Relaxed structures: InGa2Al2Sb5

Films of InGa2Al2Sb5 with (010) faces were cut to different thicknesses. Each has the bulk's composition, and bare surfaces. Indices refer to the conventional cell of the ordered crystal (Cm). The in-plane lattice was held at the bulk's, and all atoms relaxed.

InGa2Al2Sb5 (Cm), relaxed in HSE06:
{"group": "Cm", "cell": {"a": 14.608, "b": 4.406, "c": 10.794, "beta": 119.49}, "sites": [["Al", "2a", 0.1022, 0.5, 0.4023], ["Al", "2a", 0.4031, 0, 0.608], ["Ga", "2a", 0.1984, 0, 0.7932], ["Ga", "2a", 0.4972, 0.5, 0.9972], ["In", "2a", 0.2988, 0.5, 0.1987], ["Sb", "2a", 0.0026, 0, 0.7538], ["Sb", "2a", 0.09, 0.5, 0.1469], ["Sb", "2a", 0.2019, 0, 0.548], ["Sb", "2a", 0.2973, 0.5, 0.9367], ["Sb", "2a", 0.4084, 0, 0.3652]]}

InGa2Al2Sb5 (Cm), relaxed in PBEsol:
{"group": "Cm", "cell": {"a": 14.555, "b": 4.393, "c": 10.755, "beta": 119.53}, "sites": [["Al", "2a", 0.1022, 0.5, 0.4023], ["Al", "2a", 0.4032, 0, 0.6087], ["Ga", "2a", 0.1986, 0, 0.7935], ["Ga", "2a", 0.4973, 0.5, 0.9971], ["In", "2a", 0.2984, 0.5, 0.198], ["Sb", "2a", 0.0032, 0, 0.7545], ["Sb", "2a", 0.0896, 0.5, 0.1463], ["Sb", "2a", 0.2018, 0, 0.5484], ["Sb", "2a", 0.2975, 0.5, 0.9363], ["Sb", "2a", 0.408, 0, 0.3649]]}

The (010) surface of InGa2Al2Sb5 (Cm), 4.4 Å film, relaxed in HSE06:
20
Lattice="13.2152 -0.0028 0 -2.9406 10.3863 0 0 0 15.1965" pbc="T T F"
Sb -0.299 4.819 6.118
Sb 11.618 0.679 6.158
Sb 7.109 6.697 6.165
Sb 5.597 2.661 6.324
Sb 1.268 8.905 6.284
Al 11.245 3.082 7.23
Ga 5.365 5.097 7.346
Al -0.523 7.201 7.264
In 6.828 9.266 7.286
Ga 3.9 0.913 7.376
Ga 9.037 6.104 7.82
Al 7.555 2.007 7.933
In 1.691 4.074 7.911
Ga -2.713 10.292 7.85
Al 3.167 8.276 7.966
Sb 9.346 3.711 8.912
Sb 10.735 7.853 8.872
Sb 1.971 1.505 9.032
Sb 3.54 5.874 9.039
Sb 4.838 10.011 9.078

The (010) surface of InGa2Al2Sb5 (Cm), 4.4 Å film, relaxed in PBEsol:
20
Lattice="13.1608 -0.0003 0 -2.9265 10.349 0 0 0 15.1965" pbc="T T F"
Sb -0.307 4.804 6.101
Sb 11.556 0.68 6.16
Sb 7.076 6.672 6.181
Sb 5.57 2.659 6.318
Sb 1.259 8.882 6.257
Al 11.207 3.075 7.258
Al -0.507 7.176 7.275
In 6.807 9.228 7.319
Ga 3.895 0.907 7.376
Ga 5.347 5.073 7.367
Ga 9.012 6.082 7.82
Ga -2.697 10.248 7.83
Al 7.537 2.001 7.922
In 1.69 4.054 7.877
Al 3.163 8.249 7.938
Sb 9.303 3.708 8.94
Sb 10.687 7.833 8.879
Sb 1.959 1.497 9.016
Sb 3.512 5.854 9.036
Sb 4.81 9.978 9.095

The (010) surface of InGa2Al2Sb5 (Cm), 4.4 Å film, relaxed in r2SCAN:
20
Lattice="13.2204 -0.0031 0 -2.942 10.3918 0 0 0 15.1965" pbc="T T F"
Sb -0.3 4.826 6.114
Sb 11.627 0.678 6.167
Sb 7.11 6.695 6.172
Sb 5.592 2.662 6.33
Sb 1.267 8.916 6.29
Al 11.254 3.086 7.231
Ga 5.367 5.095 7.345
Al -0.524 7.207 7.264
In 6.837 9.266 7.298
Ga 3.899 0.914 7.377
Ga 9.038 6.108 7.82
Al 7.558 2.01 7.933
In 1.698 4.072 7.898
Ga -2.714 10.293 7.851
Al 3.173 8.283 7.966
Sb 9.348 3.718 8.906
Sb 10.731 7.856 8.867
Sb 1.97 1.501 9.025
Sb 3.546 5.876 9.029
Sb 4.839 10.02 9.083

The (010) surface of InGa2Al2Sb5 (Cm), 6.6 Å film, relaxed in HSE06:
30
Lattice="13.2152 -0.0028 0 -2.9406 10.3863 0 0 0 17.393" pbc="T T F"
Sb -0.098 4.761 6.132
Sb 11.919 0.616 6.25
Sb 5.87 2.567 6.284
Sb 7.428 6.577 6.253
Sb 1.46 8.794 6.281
In 6.849 9.267 6.85
Al 11.245 3.085 6.942
Ga 3.921 0.913 6.977
Ga 5.378 5.07 6.964
Al -0.566 7.221 6.969
Ga 12.95 0.111 8.697
Sb 2.002 1.557 8.697
Al 7.056 2.187 8.697
Sb 9.331 3.682 8.697
In 1.134 4.283 8.697
Sb 3.516 5.854 8.697
Ga 8.548 6.266 8.697
Sb 10.731 7.875 8.697
Al 2.633 8.416 8.697
Sb 4.828 9.983 8.697
Ga 3.921 0.913 10.416
Ga 5.378 5.07 10.429
Al -0.566 7.221 10.424
Al 11.245 3.085 10.451
In 6.849 9.267 10.543
Sb 11.919 0.616 11.143
Sb 5.87 2.567 11.109
Sb 7.428 6.577 11.14
Sb 1.46 8.794 11.112
Sb -0.098 4.761 11.261

The (010) surface of InGa2Al2Sb5 (Cm), 6.6 Å film, relaxed in PBEsol:
30
Lattice="13.1608 -0.0003 0 -2.9265 10.349 0 0 0 17.393" pbc="T T F"
Sb -0.069 4.74 6.129
Sb 11.887 0.613 6.241
Sb 5.842 2.553 6.274
Sb 7.407 6.54 6.254
Sb 1.463 8.771 6.26
In 6.845 9.226 6.899
Ga 3.923 0.899 7.035
Al 11.237 3.073 7.014
Ga 5.375 5.038 7.021
Al -0.52 7.183 7.056
Ga 12.83 0.144 8.697
Sb 1.983 1.552 8.697
Al 6.963 2.206 8.697
Sb 9.271 3.68 8.697
In 1.077 4.282 8.697
Sb 3.492 5.837 8.697
Ga 8.457 6.27 8.697
Sb 10.665 7.866 8.697
Al 2.551 8.407 8.697
Sb 4.798 9.95 8.697
Al -0.52 7.183 10.337
Ga 3.923 0.899 10.358
Al 11.237 3.073 10.379
Ga 5.375 5.038 10.372
In 6.845 9.226 10.494
Sb 5.842 2.553 11.119
Sb 7.407 6.54 11.139
Sb 1.463 8.771 11.133
Sb 11.887 0.613 11.152
Sb -0.069 4.74 11.264

The (010) surface of InGa2Al2Sb5 (Cm), 6.6 Å film, relaxed in r2SCAN:
30
Lattice="13.2204 -0.0031 0 -2.942 10.3918 0 0 0 17.393" pbc="T T F"
Sb -0.098 4.767 6.126
Sb 11.931 0.613 6.25
Sb 5.861 2.57 6.283
Sb 7.431 6.571 6.256
Sb 1.456 8.809 6.278
Al 11.251 3.086 6.933
In 6.857 9.267 6.851
Ga 3.92 0.916 6.98
Ga 5.382 5.069 6.966
Al -0.569 7.23 6.962
Ga 12.956 0.105 8.697
Sb 2.003 1.554 8.697
Al 7.056 2.192 8.697
Sb 9.34 3.683 8.697
In 1.131 4.287 8.697
Sb 3.522 5.857 8.697
Ga 8.553 6.266 8.697
Sb 10.734 7.877 8.697
Al 2.631 8.424 8.697
Sb 4.83 9.99 8.697
Ga 3.92 0.916 10.413
Ga 5.382 5.069 10.427
Al -0.569 7.23 10.431
Al 11.251 3.086 10.46
In 6.857 9.267 10.542
Sb 11.931 0.613 11.143
Sb 5.861 2.57 11.11
Sb 7.431 6.571 11.137
Sb 1.456 8.809 11.115
Sb -0.098 4.767 11.267

The (010) surface of InGa2Al2Sb5 (Cm), 8.8 Å film, relaxed in HSE06:
40
Lattice="13.2152 -0.0028 0 -2.9406 10.3863 0 0 0 19.5895" pbc="T T F"
Sb -0.123 4.758 6.077
Sb 11.926 0.611 6.233
Sb 5.849 2.574 6.245
Sb 7.451 6.578 6.223
Sb 1.459 8.797 6.234
Al 11.306 3.061 7.045
In 6.92 9.239 6.976
Ga 3.978 0.885 7.077
Ga 5.454 5.057 7.057
Al -0.493 7.194 7.053
In 1.281 4.226 8.499
Ga 13.076 0.051 8.58
Al 7.14 2.172 8.561
Ga 8.682 6.236 8.574
Al 2.737 8.373 8.552
Sb 4.874 9.975 8.736
Sb 2.087 1.519 8.793
Sb 9.392 3.652 8.779
Sb 3.603 5.833 8.762
Sb 10.831 7.846 8.784
Sb 11.681 0.639 10.828
Sb 5.694 2.654 10.805
Sb 7.225 6.71 10.796
Sb 1.314 8.847 10.811
Sb -0.264 4.783 10.853
Ga 3.545 1.045 11.016
Al 10.815 3.178 11.038
Ga 4.998 5.246 11.009
Al -0.937 7.366 11.029
In 6.418 9.417 11.091
Al 7.585 2 12.537
Ga 9.115 6.077 12.512
Al 3.229 8.256 12.545
Ga -2.624 10.252 12.533
In 1.783 4.047 12.613
Sb 10.987 7.766 13.345
Sb 2.313 1.386 13.367
Sb 9.537 3.603 13.356
Sb 3.848 5.805 13.356
Sb 5.015 9.95 13.512

The (010) surface of InGa2Al2Sb5 (Cm), 8.8 Å film, relaxed in PBEsol:
40
Lattice="13.1608 -0.0003 0 -2.9265 10.349 0 0 0 19.5895" pbc="T T F"
Sb -0.109 4.741 6.075
Sb 11.89 0.609 6.243
Sb 5.817 2.566 6.235
Sb 7.429 6.546 6.239
Sb 1.453 8.773 6.219
In 6.913 9.199 7.018
Ga 3.97 0.879 7.1
Al 11.281 3.053 7.082
Ga 5.442 5.031 7.083
Al -0.474 7.165 7.087
In 1.266 4.213 8.503
Al 2.711 8.348 8.542
Ga 13.013 0.054 8.589
Al 7.096 2.175 8.554
Ga 8.643 6.219 8.586
Sb 4.846 9.945 8.743
Sb 2.072 1.512 8.798
Sb 9.345 3.646 8.791
Sb 3.585 5.815 8.766
Sb 10.777 7.825 8.797
Sb 11.629 0.64 10.824
Sb 5.66 2.65 10.793
Sb -0.271 4.77 10.847
Sb 7.189 6.686 10.792
Sb 1.302 8.821 10.799
Ga 3.526 1.044 11.003
Al 10.754 3.173 11.047
Ga 4.97 5.229 11.001
Al -0.948 7.35 11.036
In 6.383 9.387 11.087
Al 7.57 1.99 12.503
Ga 9.087 6.053 12.489
Al 3.238 8.228 12.508
Ga -2.602 10.206 12.507
In 1.796 4.025 12.572
Sb 3.846 5.783 13.346
Sb 2.312 1.371 13.35
Sb 9.497 3.598 13.37
Sb 10.934 7.741 13.355
Sb 5.008 9.916 13.514

The (010) surface of InGa2Al2Sb5 (Cm), 8.8 Å film, relaxed in r2SCAN:
40
Lattice="13.2204 -0.0031 0 -2.942 10.3918 0 0 0 19.5895" pbc="T T F"
Sb -0.121 4.764 6.071
Sb 11.943 0.609 6.24
Sb 5.842 2.575 6.247
Sb 7.458 6.57 6.229
Sb 1.456 8.811 6.233
Al 11.311 3.065 7.029
Al -0.5 7.204 7.037
In 6.932 9.238 6.975
Ga 3.974 0.888 7.075
Ga 5.458 5.056 7.053
In 1.278 4.228 8.501
Ga 13.08 0.049 8.592
Al 7.141 2.176 8.565
Ga 8.686 6.238 8.582
Al 2.737 8.38 8.554
Sb 4.876 9.982 8.728
Sb 2.086 1.515 8.789
Sb 9.398 3.655 8.769
Sb 3.608 5.836 8.751
Sb 10.832 7.85 8.776
Sb 11.689 0.639 10.839
Sb 5.693 2.656 10.813
Sb 7.226 6.709 10.8
Sb 1.317 8.853 10.821
Sb -0.263 4.787 10.861
Ga 3.547 1.044 11.008
Al 10.818 3.182 11.036
Ga 4.999 5.247 10.998
Al -0.94 7.373 11.025
In 6.417 9.422 11.089
Ga 9.113 6.082 12.514
Ga -2.624 10.253 12.536
Al 7.581 2.006 12.553
In 1.793 4.043 12.614
Al 3.23 8.262 12.56
Sb 3.862 5.806 13.35
Sb 10.981 7.77 13.342
Sb 2.319 1.375 13.361
Sb 9.538 3.614 13.356
Sb 5.019 9.958 13.519
